Relaxed structures: Li2O

The amount of Re in Li2O was varied, by putting it in place of one Li atom in cells of 60, 39 and 24 atoms. In each cell the atoms and the lattice relaxed.

Re substituting for Li in Li2O (Fm-3m), 2.5% Re, spin-polarized, relaxed in HSE06 (doubtful: the result may have an error that comes from the set-up or the analysis):
60
Lattice="-2.276 -4.6866 6.9493 -6.9757 -4.6866 -2.3657 6.9757 -4.6866 2.3657" pbc="T T T"
Li -3.491 -5.943 -1.151
Li -5.808 -5.388 -1.207
Li -3.383 -3.663 -1.094
O -2.312 -7.066 -0.03
O -2.329 -2.38 -0.019
O -4.517 -4.845 0.105
Li -1.258 -8.35 1.045
Li -5.756 -5.945 1.111
Li -1.146 -5.889 1.069
Li -3.481 -3.538 1.141
Li -1.184 -3.532 1.115
Li -3.492 -8.189 1.157
Re 1.167 -7.404 1.159
Li -3.421 -5.913 1.177
Li 3.481 -5.889 1.248
Li 1.167 -5.014 1.159
Li 3.518 -3.532 1.202
Li 1.167 -2.977 1.159
O -2.318 -9.425 2.296
O -4.606 -7.077 2.311
O -2.266 -4.728 2.31
O -0.018 -2.312 2.347
O 2.386 -4.527 2.386
O -0.136 -7.146 2.494
Li -8.174 -8.342 3.296
Li -1.137 -10.591 3.448
Li -5.714 -8.311 3.389
Li -1.138 -3.535 3.411
Li -3.458 -10.597 3.45
Li -1.203 -8.311 3.512
Li -3.458 -8.247 3.45
Li -3.458 -5.907 3.45
Li -1.184 -5.88 3.511
Li 1.244 -5.896 3.506
Li 3.516 -5.883 3.516
Li 5.825 -5.943 3.468
Li 1.178 -3.53 3.492
Li 1.257 -8.342 3.605
O -2.299 -11.758 4.577
O -4.599 -9.425 4.605
O -2.311 -7.077 4.59
O 0.037 -4.74 4.595
O 0.021 -9.426 4.671
O 2.358 -7.072 4.69
Li -3.425 -8.189 5.744
Li -3.496 -5.913 5.724
Li -3.457 -10.57 5.75
Li -1.185 -10.583 5.761
Li 1.243 -10.566 5.755
Li -1.119 -8.217 5.774
Li 3.517 -8.244 5.816
Li -1.161 -5.945 5.79
Li 1.196 -5.905 5.818
Li 1.197 -8.222 5.855
O 0.195 -11.832 6.773
O -2.4 -4.845 6.796
O -2.327 -9.214 6.881
O 0.077 -6.999 6.92
O 2.324 -9.415 6.957
Li 3.54 -8.225 8.126

Re substituting for Li in Li2O (Fm-3m), 2.5% Re, spin-polarized, relaxed in PBEsol (doubtful):
60
Lattice="-2.3388 -4.6715 6.9657 -6.955 -4.6715 -2.3015 6.955 -4.6715 2.3015" pbc="T T T"
Li -5.798 -5.586 -1.154
Li -3.474 -5.908 -1.148
O -2.336 -7.03 -0.003
O -2.305 -2.359 -0.004
O -4.59 -4.789 0.062
Li -1.28 -8.284 1.116
Re 1.157 -7.566 1.147
Li -1.168 -5.906 1.127
Li 1.157 -5.162 1.147
Li -3.532 -3.485 1.133
Li -1.199 -3.53 1.129
Li 1.157 -3.12 1.147
Li -3.518 -8.153 1.177
Li -5.796 -5.907 1.158
Li -3.459 -5.862 1.182
Li 3.482 -5.906 1.168
Li 3.513 -3.53 1.165
O -2.352 -9.384 2.316
O -4.629 -7.033 2.325
O -2.32 -4.695 2.313
O 2.336 -4.548 2.334
O -0.027 -2.316 2.329
O -0.197 -7.066 2.499
Li -8.15 -8.277 3.366
Li -5.748 -8.252 3.436
Li 5.788 -5.908 3.443
Li -1.177 -3.514 3.414
Li -3.49 -10.554 3.48
Li -1.172 -10.542 3.462
Li -1.232 -8.252 3.523
Li -3.49 -8.208 3.48
Li -3.49 -5.872 3.48
Li 1.166 -5.909 3.485
Li -1.222 -5.846 3.519
Li 3.455 -5.848 3.458
Li 1.135 -3.525 3.47
Li 1.17 -8.277 3.593
O -2.323 -11.711 4.59
O -4.628 -9.384 4.643
O -2.351 -7.033 4.634
O -0.005 -4.713 4.599
O -0.02 -9.384 4.661
O 2.298 -7.039 4.671
Li 1.198 -10.517 5.741
Li -1.191 -10.581 5.776
Li -3.48 -10.519 5.803
Li -5.7 -8.284 5.843
Li -3.462 -8.153 5.782
Li -1.16 -8.197 5.791
Li 1.152 -8.186 5.847
Li 3.465 -8.206 5.781
Li -3.52 -5.862 5.778
Li -1.184 -5.907 5.802
Li 1.148 -5.87 5.798
O 0.173 -11.738 6.761
O 2.295 -9.366 6.948
O -2.36 -9.22 6.927
O 0.003 -6.988 6.931
O -2.39 -4.789 6.897
Li 3.507 -8.157 8.127

Re substituting for Li in Li2O (Fm-3m), 2.5% Re, spin-polarized, relaxed in r2SCAN (doubtful: the result may have an error that comes from the set-up or the analysis):
60
Lattice="-2.2784 -4.6911 6.9574 -6.9847 -4.6911 -2.369 6.9847 -4.6911 2.369" pbc="T T T"
Li -3.494 -5.947 -1.154
Li -5.816 -5.408 -1.209
Li -3.392 -3.665 -1.094
O -2.316 -7.073 -0.03
O -2.33 -2.382 -0.019
O -4.518 -4.852 0.107
Li -1.255 -8.356 1.045
Li -5.763 -5.95 1.112
Li -1.14 -5.9 1.074
Li -3.482 -3.542 1.143
Li -1.184 -3.535 1.118
Li -3.494 -8.196 1.158
Re 1.169 -7.424 1.16
Li -3.422 -5.919 1.178
Li 3.478 -5.9 1.246
Li 1.169 -5.032 1.16
Li 3.521 -3.535 1.202
Li 1.169 -2.996 1.16
O -2.32 -9.432 2.298
O -4.612 -7.083 2.313
O -2.267 -4.732 2.313
O -0.016 -2.312 2.349
O 2.387 -4.53 2.387
O -0.139 -7.149 2.499
Li -8.186 -8.347 3.303
Li -5.72 -8.319 3.392
Li -1.138 -3.536 3.418
Li -3.463 -10.606 3.454
Li -1.139 -10.599 3.455
Li -3.463 -8.254 3.454
Li -1.205 -8.319 3.517
Li -3.463 -5.911 3.454
Li -1.187 -5.883 3.517
Li 1.244 -5.906 3.502
Li 3.519 -5.887 3.519
Li 5.832 -5.947 3.474
Li 1.18 -3.532 3.497
Li 1.261 -8.347 3.606
O -2.301 -11.768 4.582
O -4.605 -9.432 4.611
O -2.313 -7.083 4.596
O 0.037 -4.743 4.601
O 0.022 -9.434 4.676
O 2.361 -7.077 4.696
Li -3.503 -5.919 5.731
Li -3.459 -10.579 5.759
Li -1.184 -10.597 5.775
Li 1.246 -10.574 5.761
Li 3.522 -8.251 5.823
Li -3.432 -8.196 5.751
Li -1.12 -8.223 5.781
Li -1.162 -5.95 5.796
Li 1.198 -5.908 5.823
Li 1.197 -8.227 5.86
O 0.199 -11.84 6.779
O -2.407 -4.852 6.801
O -2.328 -9.221 6.89
O 0.076 -7.003 6.929
O 2.327 -9.423 6.964
Li 3.542 -8.233 8.134

Re substituting for Li in Li2O (Fm-3m), 3.85% Re, relaxed in HSE06:
{"group": "R3", "cell": {"a": 11.712, "c": 8.381}, "sites": [["Li", "3a", 0, 0, 0.7146], ["Li", "9b", 0.0156, 0.5977, 0.3662], ["Li", "9b", 0.0482, 0.1759, 0.0147], ["Li", "9b", 0.059, 0.1995, 0.5491], ["Li", "9b", 0.0768, 0.8237, 0.2322], ["Li", "9b", 0.0913, 0.3601, 0.3809], ["Li", "9b", 0.1251, 0.3825, 0.8695], ["Li", "9b", 0.1804, 0.1306, 0.8571], ["Li", "9b", 0.1862, 0.7296, 0.1099], ["O", "3a", 0, 0, 0.4859], ["O", "9b", 0.0223, 0.5844, 0.1253], ["O", "9b", 0.0571, 0.1846, 0.7784], ["O", "9b", 0.0948, 0.3484, 0.1387], ["O", "9b", 0.1668, 0.1213, 0.088], ["Re", "3a", 0, 0, 0.2695]]}

Re substituting for Li in Li2O (Fm-3m), 3.85% Re, relaxed in PBEsol:
{"group": "R3", "cell": {"a": 11.75, "c": 8.376}, "sites": [["Li", "3a", 0, 0, 0.7129], ["Li", "9b", 0.015, 0.597, 0.3665], ["Li", "9b", 0.0486, 0.1774, 0.0135], ["Li", "9b", 0.0591, 0.2, 0.5467], ["Li", "9b", 0.0769, 0.8249, 0.2337], ["Li", "9b", 0.0907, 0.3615, 0.381], ["Li", "9b", 0.1276, 0.387, 0.8738], ["Li", "9b", 0.1794, 0.1298, 0.856], ["Li", "9b", 0.1855, 0.7292, 0.1123], ["O", "3a", 0, 0, 0.4842], ["O", "9b", 0.0212, 0.5837, 0.1258], ["O", "9b", 0.0573, 0.1841, 0.7766], ["O", "9b", 0.0945, 0.3479, 0.138], ["O", "9b", 0.1641, 0.1194, 0.0877], ["Re", "3a", 0, 0, 0.268]]}

Re substituting for Li in Li2O (Fm-3m), 3.85% Re, relaxed in r2SCAN:
{"group": "R3", "cell": {"a": 11.712, "c": 8.412}, "sites": [["Li", "3a", 0, 0, 0.7146], ["Li", "9b", 0.0159, 0.5976, 0.3661], ["Li", "9b", 0.0485, 0.1766, 0.015], ["Li", "9b", 0.0588, 0.1992, 0.5498], ["Li", "9b", 0.0757, 0.8213, 0.2313], ["Li", "9b", 0.0914, 0.3596, 0.3808], ["Li", "9b", 0.1252, 0.3825, 0.8698], ["Li", "9b", 0.1802, 0.1303, 0.8572], ["Li", "9b", 0.1875, 0.7292, 0.1098], ["O", "3a", 0, 0, 0.4866], ["O", "9b", 0.0226, 0.5849, 0.1259], ["O", "9b", 0.057, 0.1847, 0.7785], ["O", "9b", 0.095, 0.3487, 0.139], ["O", "9b", 0.1671, 0.1214, 0.0868], ["Re", "3a", 0, 0, 0.269]]}
